Relaxed structures: Li2AgAl

One point defect at a time was put into Li2AgAl: Ag-on-Li antisite (next to 4 Al and 4 Li); Li vacancy (next to 4 Ag and 4 Li). The perfect cell has 32 atoms. Its lattice was held, and the atoms relaxed.

Li2AgAl (F-43m), relaxed in r2SCAN (VASP):
{"group": "F-43m", "cell": {"a": 6.252}, "sites": [["Ag", "4c", 0.25, 0.25, 0.25], ["Al", "4a", 0, 0, 0], ["Li", "4b", 0, 0, 0.5], ["Li", "4d", 0.25, 0.25, 0.75]]}

A neutral Ag-on-Li antisite (next to 4 Al and 4 Li) in Li2AgAl (F-43m), 32-atom cell, relaxed in r2SCAN (VASP):
{"group": "F-43m", "cell": {"a": 12.504}, "sites": [["Ag", "4a", 0, 0, 0], ["Ag", "4b", 0, 0, 0.5], ["Ag", "4d", 0.25, 0.25, 0.75], ["Ag", "24g", 0.002, 0.25, 0.25], ["Al", "16e", 0.1244, 0.1244, 0.1244], ["Al", "16e", 0.1268, 0.1268, 0.6268], ["Li", "4c", 0.25, 0.25, 0.25], ["Li", "16e", 0.1247, 0.1247, 0.8753], ["Li", "16e", 0.125, 0.125, 0.375], ["Li", "24f", 0, 0, 0.2513]]}

A neutral Ag-on-Li antisite (next to 4 Al and 4 Li) in Li2AgAl (F-43m), 32-atom cell, relaxed in PBEsol (VASP):
{"group": "F-43m", "cell": {"a": 12.454}, "sites": [["Ag", "4a", 0, 0, 0], ["Ag", "4b", 0, 0, 0.5], ["Ag", "4d", 0.25, 0.25, 0.75], ["Ag", "24g", 0.0017, 0.25, 0.25], ["Al", "16e", 0.1244, 0.1244, 0.1244], ["Al", "16e", 0.1268, 0.1268, 0.6268], ["Li", "4c", 0.25, 0.25, 0.25], ["Li", "16e", 0.1248, 0.1248, 0.8752], ["Li", "16e", 0.125, 0.125, 0.375], ["Li", "24f", 0, 0, 0.2511]]}

A neutral Ag-on-Li antisite (next to 4 Al and 4 Li) in Li2AgAl (F-43m), 32-atom cell, relaxed in WC (SIESTA):
{"group": "F-43m", "cell": {"a": 12.549}, "sites": [["Ag", "4a", 0, 0, 0], ["Ag", "4b", 0, 0, 0.5], ["Ag", "4d", 0.25, 0.25, 0.75], ["Ag", "24g", 0.0017, 0.25, 0.25], ["Al", "16e", 0.1245, 0.1245, 0.1245], ["Al", "16e", 0.1267, 0.1267, 0.6267], ["Li", "4c", 0.25, 0.25, 0.25], ["Li", "16e", 0.1249, 0.1249, 0.8751], ["Li", "16e", 0.125, 0.125, 0.375], ["Li", "24f", 0, 0, 0.2512]]}

A neutral Li vacancy (next to 4 Ag and 4 Li) in Li2AgAl (F-43m), 32-atom cell, relaxed in r2SCAN (VASP):
{"group": "F-43m", "cell": {"a": 12.504}, "sites": [["Ag", "16e", 0.125, 0.125, 0.375], ["Ag", "16e", 0.1258, 0.1258, 0.8741], ["Al", "4a", 0, 0, 0], ["Al", "4b", 0, 0, 0.5], ["Al", "24g", 0.0057, 0.25, 0.25], ["Li", "4c", 0.25, 0.25, 0.25], ["Li", "16e", 0.1234, 0.1234, 0.1234], ["Li", "16e", 0.1355, 0.1355, 0.6355], ["Li", "24f", 0, 0, 0.2525]]}

A neutral Li vacancy (next to 4 Ag and 4 Li) in Li2AgAl (F-43m), 32-atom cell, relaxed in WC (SIESTA):
{"group": "F-43m", "cell": {"a": 12.549}, "sites": [["Ag", "16e", 0.125, 0.125, 0.375], ["Ag", "16e", 0.1258, 0.1258, 0.8742], ["Al", "4a", 0, 0, 0], ["Al", "4b", 0, 0, 0.5], ["Al", "24g", 0.0051, 0.25, 0.25], ["Li", "4c", 0.25, 0.25, 0.25], ["Li", "16e", 0.1237, 0.1237, 0.1237], ["Li", "16e", 0.1349, 0.1349, 0.6349], ["Li", "24f", 0, 0, 0.2523]]}
